Relaxed structures: NdGaO3

Biaxial strain was applied to NdGaO3 in the (001) plane. Positive strain is tensile. The atoms and the rest of the lattice relaxed, so that the only stress is the imposed one.

NdGaO3 (Pnma), spin-polarized, relaxed in PBEsol (VASP):
{"group": "Pnma", "cell": {"a": 5.509, "b": 7.666, "c": 5.406}, "sites": [["Ga", "4a", 0, 0, 0], ["Nd", "4c", 0.0452, 0.25, 0.4894], ["O", "4c", 0.0212, 0.75, 0.0837], ["O", "8d", 0.2042, 0.5441, 0.7052]]}

NdGaO3 (Pnma), +1% biaxial strain in the (001) plane, spin-polarized, relaxed in PBEsol (VASP):
{"group": "Pnma", "cell": {"a": 5.564, "b": 7.742, "c": 5.355}, "sites": [["Ga", "4a", 0, 0, 0], ["Nd", "4c", 0.0494, 0.25, 0.487], ["O", "4c", 0.0224, 0.75, 0.0833], ["O", "8d", 0.2023, 0.5445, 0.7033]]}

NdGaO3 (Pnma), +2% biaxial strain in the (001) plane, spin-polarized, relaxed in PBEsol (VASP):
{"group": "Pnma", "cell": {"a": 5.619, "b": 7.819, "c": 5.305}, "sites": [["Ga", "4a", 0, 0, 0], ["Nd", "4c", 0.0538, 0.25, 0.4846], ["O", "4c", 0.0233, 0.75, 0.0831], ["O", "8d", 0.2004, 0.545, 0.7016]]}

NdGaO3 (Pnma), +3% biaxial strain in the (001) plane, spin-polarized, relaxed in PBEsol (VASP):
{"group": "Pnma", "cell": {"a": 5.674, "b": 7.896, "c": 5.255}, "sites": [["Ga", "4a", 0, 0, 0], ["Nd", "4c", 0.0582, 0.25, 0.4822], ["O", "4c", 0.024, 0.75, 0.0832], ["O", "8d", 0.1985, 0.5458, 0.7002]]}

NdGaO3 (Pnma), +3% biaxial strain in the (001) plane, other dimensions held, spin-polarized, relaxed in PBEsol (VASP):
{"group": "Pnma", "cell": {"a": 5.674, "b": 7.896, "c": 5.407}, "sites": [["Ga", "4a", 0, 0, 0], ["Nd", "4c", 0.0545, 0.25, 0.4848], ["O", "4c", 0.0264, 0.75, 0.0878], ["O", "8d", 0.1999, 0.5472, 0.7039]]}
